Relaxed structures: SnGeSiN4

In SnGeSiN4, one Sn atom in 4 was replaced by Ga, Nb or In. All runs used one cell of 28 atoms, in which the atoms and the lattice relaxed.

Ga substituting for Sn in SnGeSiN4 (Cc), 1 in 4, spin-polarized, relaxed in PBEsol (VASP):
28
Lattice="6.8551 -0.0008 -0.0179 -0.0132 4.9148 4.8565 -0.012 -4.9145 4.8561" pbc="T T T"
N 3.146 0.178 0.274
Si 6.846 -0.669 1.796
N 5.387 0.248 2.446
N 3.625 -2.194 2.53
N 1.449 -0.235 2.681
Sn 1.697 1.746 2.993
Ge 5.981 3.705 3.648
Ge 2.623 -1.294 3.699
Si 5.141 0.644 4.199
N 1.586 -2.586 4.517
N 4.992 2.359 4.456
N 5.255 -2.84 4.811
N 3.684 -0.226 4.894
N 1.807 2.141 4.934
N 0.247 4.662 4.913
N 6.583 0.208 5.056
Sn 6.807 -1.764 5.349
Sn 3.431 3.137 5.474
Ge 4.292 -3.634 6.079
Ge 0.804 1.278 6.154
Si 3.445 -0.581 6.669
N 3.286 -2.315 6.92
N 6.617 2.549 6.962
N 0.098 -2.111 7.318
N 1.942 0.248 7.332
N 4.87 -0.101 7.522
Ga 5.12 1.744 7.845
Si 1.702 0.612 9.091

Nb substituting for Sn in SnGeSiN4 (Cc), 1 in 4, spin-polarized, relaxed in PBEsol (VASP):
28
Lattice="7.0431 0.0409 0.0166 0.0401 4.9112 4.6933 -0.0186 -4.9947 4.7793" pbc="T T T"
N 3.178 0.233 0.34
Si 0.058 -0.641 1.8
N 5.577 0.241 2.419
N 3.626 -2.155 2.468
N 1.465 -0.204 2.708
Sn 1.759 1.798 2.737
Ge 6.208 3.693 3.649
Ge 2.649 -1.267 3.681
Si 1.751 -4.331 4.195
Si 5.296 0.638 4.163
N 1.628 -2.606 4.505
N 5.378 -2.944 4.585
N 5.206 2.348 4.56
N 1.913 2.059 4.704
N 3.851 -0.279 4.815
N 0.364 4.681 4.77
N 6.708 0.214 5.091
Sn 6.919 -1.793 5.196
Sn 3.461 3.163 5.208
Ge 4.457 -3.719 5.968
Ge 0.968 1.211 5.957
Si 3.591 -0.635 6.557
N 3.471 -2.377 6.828
N 7.028 2.597 6.822
N 0.044 -2.234 7.13
N 2.062 0.175 7.158
Nb 5.287 1.756 7.358
N 5.002 -0.215 7.476

In substituting for Sn in SnGeSiN4 (Cc), 1 in 4, spin-polarized, relaxed in PBEsol (VASP):
28
Lattice="6.8779 0.0139 -0.0389 -0.0174 4.9682 4.8756 -0.0375 -5.0085 4.9166" pbc="T T T"
N 3.159 0.229 0.242
Ge 4.317 1.306 1.249
Si 0.005 -0.645 1.809
N 3.511 -2.18 2.499
N 5.395 0.247 2.465
N 1.43 -0.212 2.706
Sn 1.712 1.745 3.004
Ge 2.562 -1.307 3.716
Ge 6.006 3.686 3.681
Si 5.141 0.628 4.238
Si 1.688 -4.351 4.265
N 1.52 -2.622 4.533
N 4.987 2.356 4.499
N 3.674 -0.275 4.929
N 1.868 2.121 4.931
N 0.24 4.732 4.919
N 5.236 -2.811 4.964
N 6.591 0.219 5.115
Sn 6.816 -1.752 5.463
Sn 3.418 3.232 5.462
Ge 0.863 1.295 6.164
Si 3.418 -0.674 6.705
N 6.743 2.635 6.899
N 3.222 -2.4 6.956
N 0.099 -2.192 7.429
N 1.938 0.229 7.376
N 4.852 -0.304 7.561
In 5.148 1.705 7.853
